Relaxed structures: ZnAlNO

Films of ZnAlNO with (100) faces were cut to different thicknesses. Each has the bulk's composition, and bare surfaces. Indices refer to the conventional cell of the ordered crystal (Pca21). The in-plane lattice was held at the bulk's, and all atoms relaxed.

ZnAlNO (Pca21), relaxed in r2SCAN+D3(BJ)-ATM:
{"group": "Pca2_1", "cell": {"a": 5.465, "b": 6.297, "c": 5.085}, "sites": [["Al", "4a", 0.0863, 0.6174, 0.001], ["N", "4a", 0.0964, 0.61, 0.3681], ["O", "4a", 0.0666, 0.1386, 0.4022], ["Zn", "4a", 0.076, 0.1397, 0.0006]]}

The (100) surface of ZnAlNO (Pca21), 5.5 Å film, relaxed in HSE06:
16
Lattice="6.3197 0 0 0 5.0962 0 0 0 16.7931" pbc="T T F"
N 3.757 0.709 6.408
O 5.475 3.138 6.512
Zn 5.446 5.067 6.471
Al 3.925 2.423 6.72
O 0.846 0.555 6.905
Zn 0.865 2.478 6.918
Al 2.442 0.004 7.427
N 2.523 3.239 7.538
N 2.523 0.69 9.255
Al 2.442 2.552 9.366
O 0.846 3.103 9.888
Zn 0.865 5.026 9.875
Al 3.925 4.971 10.073
O 5.475 0.589 10.281
Zn 5.446 2.519 10.322
N 3.757 3.257 10.385

The (100) surface of ZnAlNO (Pca21), 5.5 Å film, relaxed in PBEsol:
16
Lattice="6.3041 0 0 0 5.1039 0 0 0 16.7931" pbc="T T F"
N 3.742 0.699 6.38
O 5.479 3.153 6.527
Zn 5.421 5.082 6.523
Al 3.925 2.419 6.716
O 0.83 0.563 6.933
Zn 0.862 2.485 6.961
Al 2.437 5.102 7.428
N 2.52 3.238 7.54
N 2.52 0.687 9.253
Al 2.437 2.551 9.366
Zn 0.862 5.037 9.832
O 0.83 3.115 9.86
Al 3.925 4.971 10.077
O 5.479 0.601 10.266
Zn 5.421 2.53 10.27
N 3.742 3.251 10.413

The (100) surface of ZnAlNO (Pca21), 5.5 Å film, relaxed in r2SCAN:
16
Lattice="6.309 0 0 0 5.0976 0 0 0 16.7931" pbc="T T F"
N 3.743 0.702 6.386
O 5.472 3.145 6.538
Zn 5.431 5.078 6.515
Al 3.921 2.418 6.705
O 0.834 0.557 6.959
Zn 0.858 2.487 6.971
Al 2.445 5.094 7.429
N 2.532 3.235 7.541
N 2.532 0.686 9.252
Al 2.445 2.545 9.364
O 0.834 3.106 9.835
Zn 0.858 5.036 9.822
Al 3.921 4.967 10.088
O 5.472 0.596 10.255
Zn 5.431 2.529 10.278
N 3.743 3.251 10.407

The (100) surface of ZnAlNO (Pca21), 5.5 Å film, relaxed in r2SCAN+D3(BJ)-ATM:
16
Lattice="6.2984 0 0 0 5.0872 0 0 0 16.7931" pbc="T T F"
N 3.731 0.699 6.365
O 5.466 3.138 6.546
Zn 5.418 5.069 6.524
Al 3.915 2.411 6.694
O 0.822 0.553 7.008
Zn 0.852 2.486 7.015
Al 2.45 5.084 7.43
N 2.54 3.229 7.543
N 2.54 0.685 9.25
Al 2.45 2.541 9.363
O 0.822 3.096 9.785
Zn 0.852 5.03 9.778
Al 3.915 4.955 10.099
O 5.466 0.594 10.248
Zn 5.418 2.525 10.269
N 3.731 3.242 10.428

The (100) surface of ZnAlNO (Pca21), 8.2 Å film, relaxed in HSE06:
24
Lattice="6.3197 0 0 0 5.0962 0 0 0 19.5328" pbc="T T F"
N 3.818 0.695 6.473
O 0.88 0.529 6.728
Zn 0.888 2.41 6.872
Al 3.913 2.393 6.874
Zn 5.433 5.094 7.151
O 5.455 3.084 7.336
Al 2.423 0.023 7.429
N 2.468 3.253 7.562
N 2.466 0.707 9.227
O 5.438 0.549 9.408
Al 2.409 2.574 9.36
Zn 5.461 2.559 9.46
Zn 0.859 0.01 10.073
O 0.882 3.097 10.125
Al 3.91 0.026 10.173
N 3.854 3.255 10.306
N 3.851 0.704 11.971
Al 3.896 2.571 12.104
O 0.864 0.536 12.197
Zn 0.887 2.546 12.381
Al 2.407 4.942 12.659
Zn 5.432 4.958 12.661
O 5.44 3.078 12.805
N 2.502 3.243 13.06

The (100) surface of ZnAlNO (Pca21), 8.2 Å film, relaxed in PBEsol:
24
Lattice="6.3041 0 0 0 5.1039 0 0 0 19.5328" pbc="T T F"
N 3.811 0.688 6.474
O 0.862 0.531 6.708
Zn 0.881 2.4 6.91
Al 3.906 2.398 6.877
Zn 5.412 0.009 7.184
Al 2.405 0.022 7.43
O 5.45 3.105 7.358
N 2.45 3.258 7.569
N 2.449 0.704 9.231
O 5.438 0.552 9.386
Al 2.398 2.575 9.367
Zn 5.445 2.56 9.447
Zn 0.859 0.008 10.086
O 0.866 3.104 10.147
Al 3.907 0.023 10.166
N 3.855 3.256 10.302
N 3.854 0.706 11.964
Al 3.899 2.574 12.103
O 0.854 0.553 12.175
Zn 0.893 2.561 12.349
Zn 5.423 4.952 12.623
Al 2.398 4.95 12.655
O 5.442 3.083 12.825
N 2.493 3.24 13.059

The (100) surface of ZnAlNO (Pca21), 8.2 Å film, relaxed in r2SCAN:
24
Lattice="6.309 0 0 0 5.0976 0 0 0 19.5328" pbc="T T F"
N 3.811 0.693 6.48
O 0.869 0.532 6.734
Zn 0.878 2.411 6.893
Al 3.905 2.398 6.863
Zn 5.418 0.007 7.181
Al 2.413 0.02 7.432
O 5.443 3.093 7.351
N 2.46 3.252 7.565
N 2.46 0.702 9.23
O 5.432 0.546 9.402
Al 2.405 2.567 9.359
Zn 5.451 2.558 9.454
Zn 0.858 0.009 10.078
O 0.877 3.095 10.13
Al 3.904 0.018 10.174
N 3.849 3.25 10.303
N 3.849 0.703 11.968
Al 3.896 2.569 12.101
O 0.866 0.544 12.182
Zn 0.891 2.556 12.352
Zn 5.431 4.96 12.64
Al 2.404 4.947 12.67
O 5.44 3.081 12.798
N 2.498 3.242 13.052

The (100) surface of ZnAlNO (Pca21), 8.2 Å film, relaxed in r2SCAN+D3(BJ)-ATM:
24
Lattice="6.2984 0 0 0 5.0872 0 0 0 19.5328" pbc="T T F"
N 3.806 0.69 6.482
O 0.865 0.53 6.736
Zn 0.875 2.406 6.899
Al 3.897 2.394 6.866
Zn 5.407 0.009 7.2
Al 2.408 0.021 7.434
O 5.433 3.087 7.362
N 2.455 3.246 7.57
N 2.455 0.7 9.23
O 5.424 0.543 9.398
Al 2.401 2.562 9.36
Zn 5.441 2.553 9.453
Zn 0.857 0.009 10.079
O 0.875 3.087 10.134
Al 3.898 0.019 10.173
N 3.843 3.244 10.303
N 3.844 0.702 11.963
Al 3.89 2.564 12.098
O 0.865 0.543 12.17
Zn 0.891 2.552 12.333
Zn 5.423 4.95 12.634
Al 2.401 4.938 12.667
O 5.433 3.074 12.796
N 2.492 3.234 13.051

The (100) surface of ZnAlNO (Pca21), 11.0 Å film, relaxed in HSE06:
32
Lattice="6.3197 0 0 0 5.0962 0 0 0 22.2724" pbc="T T F"
N 3.822 0.684 6.478
O 0.876 0.521 6.732
Zn 0.886 2.401 6.859
Al 3.909 2.387 6.86
Zn 5.431 0.002 7.209
O 5.452 3.072 7.348
Al 2.422 0.019 7.437
N 2.464 3.244 7.559
N 2.471 0.695 9.23
Al 2.419 2.558 9.345
O 5.44 0.529 9.402
Zn 5.447 2.538 9.418
Zn 0.871 0.031 10.134
O 0.88 3.073 10.133
Al 3.909 0.028 10.214
N 3.857 3.249 10.302
N 3.857 0.701 11.97
O 0.88 0.525 12.139
Zn 0.871 2.579 12.138
Al 3.909 2.576 12.059
Al 2.419 0.01 12.927
O 5.44 3.077 12.871
Zn 5.447 5.086 12.855
N 2.471 3.243 13.043
N 2.464 0.696 14.714
Al 2.422 2.567 14.835
O 5.452 0.524 14.925
Zn 5.431 2.55 15.063
Zn 0.886 4.949 15.414
Al 3.909 4.935 15.412
O 0.876 3.069 15.541
N 3.822 3.232 15.795

The (100) surface of ZnAlNO (Pca21), 11.0 Å film, relaxed in PBEsol:
32
Lattice="6.3041 0 0 0 5.1039 0 0 0 22.2724" pbc="T T F"
N 3.816 0.677 6.474
O 0.863 0.521 6.716
Zn 0.883 2.389 6.904
Al 3.905 2.39 6.862
Zn 5.412 0.01 7.223
Al 2.409 0.019 7.44
O 5.448 3.094 7.366
N 2.451 3.25 7.565
N 2.459 0.693 9.236
O 5.44 0.534 9.386
Zn 5.432 2.538 9.414
Al 2.41 2.56 9.352
Zn 0.871 0.029 10.138
O 0.866 3.087 10.144
Al 3.91 0.026 10.212
N 3.859 3.252 10.302
N 3.859 0.701 11.97
O 0.866 0.535 12.128
Zn 0.871 2.581 12.134
Al 3.91 2.578 12.061
Al 2.41 0.008 12.92
O 5.44 3.086 12.886
Zn 5.432 5.09 12.858
N 2.459 3.244 13.036
N 2.451 0.698 14.708
Al 2.409 2.57 14.833
O 5.448 0.542 14.907
Zn 5.412 2.562 15.049
Zn 0.883 4.941 15.368
Al 3.905 4.942 15.41
O 0.863 3.073 15.557
N 3.816 3.229 15.798

The (100) surface of ZnAlNO (Pca21), 11.0 Å film, relaxed in r2SCAN:
32
Lattice="6.309 0 0 0 5.0976 0 0 0 22.2724" pbc="T T F"
N 3.817 0.683 6.485
O 0.869 0.524 6.74
Zn 0.88 2.402 6.885
Al 3.904 2.392 6.851
Zn 5.418 0.01 7.229
Al 2.415 0.017 7.443
O 5.442 3.082 7.361
N 2.46 3.245 7.564
N 2.467 0.691 9.236
Al 2.415 2.554 9.347
O 5.435 0.529 9.399
Zn 5.441 2.539 9.417
Zn 0.87 0.03 10.137
O 0.877 3.075 10.137
Al 3.907 0.022 10.216
N 3.855 3.246 10.302
N 3.855 0.697 11.97
O 0.877 0.526 12.136
Zn 0.87 2.579 12.136
Al 3.907 2.57 12.056
Al 2.415 0.005 12.926
O 5.435 3.078 12.873
Zn 5.441 5.087 12.855
N 2.467 3.24 13.037
N 2.46 0.696 14.709
Al 2.415 2.566 14.83
O 5.442 0.534 14.912
Zn 5.418 2.559 15.043
Al 3.904 4.941 15.421
Zn 0.88 4.95 15.388
O 0.869 3.073 15.533
N 3.817 3.232 15.787

The (100) surface of ZnAlNO (Pca21), 11.0 Å film, relaxed in r2SCAN+D3(BJ)-ATM:
32
Lattice="6.2984 0 0 0 5.0872 0 0 0 22.2724" pbc="T T F"
N 3.811 0.68 6.49
O 0.866 0.522 6.744
Zn 0.877 2.397 6.893
Al 3.897 2.388 6.857
Zn 5.408 0.011 7.245
Al 2.41 0.017 7.449
O 5.433 3.077 7.373
N 2.455 3.239 7.572
N 2.463 0.689 9.239
O 5.428 0.527 9.401
Al 2.411 2.549 9.351
Zn 5.432 2.534 9.421
Zn 0.869 0.029 10.14
O 0.875 3.069 10.141
Al 3.901 0.022 10.218
N 3.85 3.24 10.304
N 3.85 0.696 11.968
O 0.875 0.526 12.132
Zn 0.869 2.572 12.133
Al 3.901 2.565 12.055
Al 2.411 0.005 12.921
O 5.428 3.07 12.872
Zn 5.432 5.077 12.852
N 2.463 3.233 13.033
N 2.455 0.695 14.701
Al 2.41 2.561 14.824
O 5.433 0.533 14.9
Zn 5.408 2.555 15.028
Zn 0.877 4.941 15.38
Al 3.897 4.932 15.415
O 0.866 3.065 15.528
N 3.811 3.224 15.782

The (100) surface of ZnAlNO (Pca21), 13.7 Å film, relaxed in HSE06:
40
Lattice="6.3197 0 0 0 5.0962 0 0 0 25.0121" pbc="T T F"
N 3.818 0.678 6.476
O 0.873 0.513 6.727
Zn 0.885 2.395 6.851
Al 3.909 2.38 6.855
Zn 5.428 5.096 7.212
O 5.45 3.068 7.345
Al 2.418 0.013 7.435
N 2.466 3.237 7.553
N 2.471 0.687 9.226
Al 2.416 2.551 9.337
O 5.437 0.523 9.4
Zn 5.444 2.532 9.409
Zn 0.87 0.031 10.145
O 0.88 3.066 10.132
Al 3.907 0.026 10.219
N 3.853 3.244 10.297
N 3.85 0.697 11.97
Al 3.9 2.568 12.046
O 0.881 0.517 12.139
Zn 0.884 2.563 12.112
Zn 5.436 0.015 12.9
O 5.439 3.065 12.873
Al 2.42 0.02 12.966
N 2.47 3.246 13.042
N 2.467 0.696 14.715
Al 2.412 2.574 14.793
O 5.439 0.518 14.88
Zn 5.449 2.579 14.867
O 0.883 3.071 15.612
Zn 0.876 5.08 15.603
Al 3.903 0.003 15.675
N 3.849 3.235 15.786
N 3.854 0.689 17.459
Al 3.901 2.562 17.577
O 0.87 0.519 17.668
Zn 0.892 2.547 17.8
Al 2.411 4.928 18.157
Zn 5.435 4.943 18.161
O 5.447 3.061 18.285
N 2.502 3.226 18.537

The (100) surface of ZnAlNO (Pca21), 13.7 Å film, relaxed in PBEsol:
40
Lattice="6.3041 0 0 0 5.1039 0 0 0 25.0121" pbc="T T F"
N 3.815 0.671 6.474
O 0.859 0.515 6.714
Zn 0.88 2.383 6.9
Al 3.905 2.385 6.858
Zn 5.41 0.009 7.233
Al 2.406 0.014 7.439
O 5.447 3.09 7.367
N 2.449 3.245 7.563
N 2.454 0.684 9.234
Al 2.405 2.552 9.347
O 5.439 0.529 9.388
Zn 5.428 2.532 9.409
O 0.861 3.081 10.144
Zn 0.869 0.03 10.151
Al 3.906 0.024 10.218
N 3.855 3.249 10.298
N 3.848 0.691 11.975
Al 3.9 2.565 12.048
O 0.863 0.526 12.131
Zn 0.882 2.563 12.11
Zn 5.422 0.011 12.902
O 5.441 3.078 12.881
Al 2.404 0.013 12.964
N 2.456 3.243 13.037
N 2.449 0.697 14.714
Al 2.398 2.576 14.794
O 5.443 0.529 14.868
Zn 5.435 2.582 14.861
O 0.865 3.081 15.624
Zn 0.876 5.084 15.603
Al 3.9 0 15.665
N 3.851 3.236 15.778
N 3.855 0.693 17.449
O 0.857 0.538 17.645
Al 3.898 2.566 17.574
Zn 0.894 2.561 17.779
Zn 5.424 4.935 18.112
Al 2.399 4.937 18.154
O 5.445 3.067 18.298
N 2.489 3.223 18.539

The (100) surface of ZnAlNO (Pca21), 13.7 Å film, relaxed in r2SCAN:
40
Lattice="6.309 0 0 0 5.0976 0 0 0 25.0121" pbc="T T F"
N 3.816 0.677 6.487
O 0.867 0.519 6.742
Al 3.901 2.387 6.848
Zn 0.877 2.397 6.882
Zn 5.416 0.006 7.237
Al 2.413 0.013 7.445
O 5.439 3.077 7.362
N 2.458 3.241 7.562
N 2.463 0.686 9.237
Al 2.413 2.548 9.343
O 5.433 0.523 9.401
Zn 5.437 2.532 9.413
O 0.875 3.069 10.137
Zn 0.868 0.03 10.151
Al 3.903 0.019 10.224
N 3.852 3.242 10.301
N 3.846 0.692 11.973
Al 3.896 2.561 12.046
O 0.875 0.518 12.139
Zn 0.88 2.562 12.111
Zn 5.429 0.013 12.901
O 5.434 3.067 12.873
Al 2.413 0.012 12.966
N 2.463 3.241 13.039
N 2.457 0.693 14.711
Al 2.406 2.568 14.788
O 5.434 0.521 14.875
Zn 5.441 2.579 14.861
O 0.876 3.071 15.611
Zn 0.872 5.081 15.599
Al 3.896 0 15.669
N 3.846 3.235 15.775
N 3.851 0.692 17.45
Al 3.896 2.562 17.567
O 0.87 0.528 17.651
Zn 0.893 2.555 17.775
Zn 5.432 4.946 18.13
Al 2.408 4.935 18.164
O 5.442 3.067 18.27
N 2.493 3.226 18.525

The (100) surface of ZnAlNO (Pca21), 13.7 Å film, relaxed in r2SCAN+D3(BJ)-ATM:
40
Lattice="6.2984 0 0 0 5.0872 0 0 0 25.0121" pbc="T T F"
N 3.81 0.675 6.494
O 0.863 0.517 6.749
Zn 0.875 2.394 6.889
Al 3.894 2.382 6.857
Zn 5.404 0.008 7.255
O 5.43 3.072 7.375
Al 2.409 0.014 7.452
N 2.452 3.235 7.57
N 2.458 0.684 9.242
Al 2.409 2.544 9.347
O 5.423 0.52 9.406
Zn 5.428 2.527 9.418
O 0.875 3.063 10.143
Zn 0.867 0.028 10.156
Al 3.896 0.019 10.228
N 3.846 3.235 10.307
N 3.84 0.689 11.975
Al 3.891 2.555 12.048
O 0.873 0.518 12.137
Zn 0.878 2.557 12.112
Zn 5.421 0.013 12.9
O 5.425 3.062 12.875
Al 2.408 0.012 12.964
N 2.458 3.233 13.038
N 2.453 0.691 14.705
Al 2.403 2.562 14.785
O 5.424 0.519 14.869
Zn 5.432 2.572 14.857
O 0.875 3.064 15.606
Zn 0.87 5.071 15.594
Al 3.889 0 15.665
N 3.84 3.228 15.77
N 3.846 0.691 17.442
O 0.869 0.528 17.637
Al 3.889 2.557 17.56
Zn 0.894 2.551 17.757
Zn 5.424 4.937 18.123
Al 2.404 4.926 18.155
O 5.435 3.061 18.263
N 2.488 3.219 18.518
